Relaxed structures: V5S8

In V5S8, one S atom in 16 (site 2 of 3) was replaced by Ni, Ga or I. All runs used one cell of 26 atoms, in which the atoms and the lattice relaxed.

Ni substituting for S (site 2 of 3) in V5S8 (C2/m), 1 in 16, spin-polarized, relaxed in PBEsol:
26
Lattice="0 6.3617 0 -5.539 0 5.6833 5.7236 0 5.5621" pbc="T T T"
S -1.272 0 1.943
S -1.229 3.181 1.903
S 1.609 3.181 3.76
Ni 1.624 0 3.856
S 4.179 1.579 4.593
S 4.179 4.783 4.593
S -1.451 1.587 4.669
S -1.451 4.775 4.669
V 0.057 3.181 5.495
V 2.932 0 5.809
V -2.772 3.181 5.832
V -2.728 0 5.93
V 2.905 3.181 5.86
S 1.389 1.545 6.506
S 1.389 4.817 6.506
S -4.256 1.605 6.673
S -4.256 4.757 6.673
S -1.121 0 7.518
S -1.165 3.181 7.513
V -2.612 1.581 8.231
V 2.949 1.697 8.206
V 2.949 4.664 8.206
V -2.612 4.78 8.231
S 1.712 0 9.409
S 1.591 3.181 9.355
V 0.138 0 11.12

Ga substituting for S (site 2 of 3) in V5S8 (C2/m), 1 in 16, spin-polarized, relaxed in r2SCAN:
26
Lattice="0 7.0001 0 -5.5076 0 5.9118 5.7115 0 5.8086" pbc="T T T"
S -1.408 0 1.968
S -1.2 3.5 2.019
Ga 0.306 0 3.928
S 1.717 3.5 3.936
S 4.19 1.681 4.787
S 4.19 5.319 4.787
S -1.233 1.74 4.884
S -1.233 5.261 4.884
V 2.711 0 5.685
V 0.213 3.5 5.844
V -2.889 3.5 6.034
V 3.098 3.5 6.019
V -2.534 0 6.115
S 1.57 1.79 6.816
S 1.57 5.21 6.816
S -4.111 1.66 6.901
S -4.111 5.34 6.901
S -1.258 3.5 7.788
S -1.14 0 7.91
V -2.545 1.75 8.645
V -2.545 5.25 8.645
V 2.985 1.964 8.704
V 2.985 5.037 8.704
S 1.856 0 9.825
S 1.614 3.5 9.826
V 0.157 0 11.577

Ga substituting for S (site 2 of 3) in V5S8 (C2/m), 1 in 16, spin-polarized, relaxed in PBEsol (doubtful: it relaxed to a cell whose proportions differ from the given one's by over 8%):
26
Lattice="0 6.3949 0 -5.485 0 5.6734 5.6873 0 5.5737" pbc="T T T"
S -1.198 0 1.938
S -1.161 3.197 1.883
Ga 0.767 0 3.809
S 1.575 3.197 3.777
S -1.332 1.56 4.649
S 4.149 1.58 4.593
S -1.332 4.835 4.649
S 4.149 4.815 4.593
V 0.105 3.197 5.569
V 2.934 0 5.813
V -2.703 3.197 5.884
V 2.899 3.197 5.883
V -2.69 0 5.961
S 1.405 1.545 6.524
S 1.405 4.85 6.524
S -4.195 1.635 6.615
S -4.195 4.76 6.615
S -1.12 0 7.596
S -1.1 3.197 7.552
V -2.574 1.651 8.224
V 3.001 1.68 8.167
V -2.574 4.744 8.224
V 3.001 4.714 8.167
S 1.79 0 9.406
S 1.72 3.197 9.383
V 0.21 0 11.085

Ga substituting for S (site 2 of 3) in V5S8 (C2/m), 1 in 16, spin-polarized, relaxed in HSE06:
26
Lattice="0 7.0108 0 -5.5235 0 5.8909 5.7245 0 5.7849" pbc="T T T"
S -1.414 0 1.963
S -1.215 3.505 2.016
Ga 0.275 0 3.885
S 1.738 3.505 3.921
S 4.197 1.677 4.755
S 4.197 5.334 4.755
S -1.256 1.75 4.883
S -1.256 5.261 4.883
V 2.687 0 5.64
V 0.226 3.505 5.818
V -2.88 3.505 6.021
V 3.109 3.505 6.002
V -2.547 0 6.126
S 1.574 1.81 6.789
S 1.574 5.201 6.789
S -4.113 1.643 6.878
S -4.113 5.368 6.878
S -1.253 3.505 7.774
S -1.135 0 7.851
V -2.54 1.767 8.604
V -2.54 5.243 8.604
V 2.992 1.97 8.676
V 2.992 5.041 8.676
S 1.872 0 9.805
S 1.615 3.505 9.788
V 0.13 0 11.519

Ga substituting for S (site 2 of 3) in V5S8 (C2/m), 1 in 16, spin-polarized, relaxed in HSEsol:
26
Lattice="0 6.9273 0 -5.4314 0 5.808 5.6463 0 5.7194" pbc="T T T"
S -1.389 0 1.937
S -1.156 3.464 1.995
Ga 0.303 0 3.824
S 1.715 3.464 3.873
S 4.148 1.668 4.699
S 4.148 5.26 4.699
S -1.225 1.727 4.814
S -1.225 5.2 4.814
V 2.639 0 5.546
V 0.223 3.464 5.75
V 3.073 3.464 5.941
V -2.495 0 6.046
V -2.829 3.464 5.951
S 1.548 1.779 6.709
S 1.548 5.149 6.709
S -4.065 1.629 6.789
S -4.065 5.298 6.789
S -1.22 3.464 7.687
S -1.077 0 7.759
V -2.499 1.727 8.49
V -2.499 5.2 8.49
V 2.96 1.954 8.561
V 2.96 4.973 8.561
S 1.861 0 9.671
S 1.583 3.464 9.674
V 0.151 0 11.369

I substituting for S (site 2 of 3) in V5S8 (C2/m), 1 in 16, spin-polarized, relaxed in PBEsol:
26
Lattice="0 6.4463 0 -5.5257 0 5.7472 5.7479 0 5.6643" pbc="T T T"
S -1.275 0 1.935
S -1.183 3.223 1.892
I 1.259 0 3.836
S 1.712 3.223 3.867
S 4.148 1.57 4.682
S 4.148 4.876 4.682
S -1.42 1.639 4.751
S -1.42 4.807 4.751
V 0.103 3.223 5.608
V -2.701 0 5.983
V 2.891 0 5.996
V -2.739 3.223 5.961
V 2.947 3.223 5.964
S -4.227 1.644 6.658
S 1.429 1.611 6.725
S -4.227 4.802 6.658
S 1.429 4.835 6.725
S -1.126 0 7.622
S -1.117 3.223 7.627
V -2.605 1.622 8.26
V 3.042 1.72 8.328
V 3.042 4.726 8.328
V -2.605 4.824 8.26
S 1.735 3.223 9.523
S 1.806 0 9.562
V 0.174 0 11.284
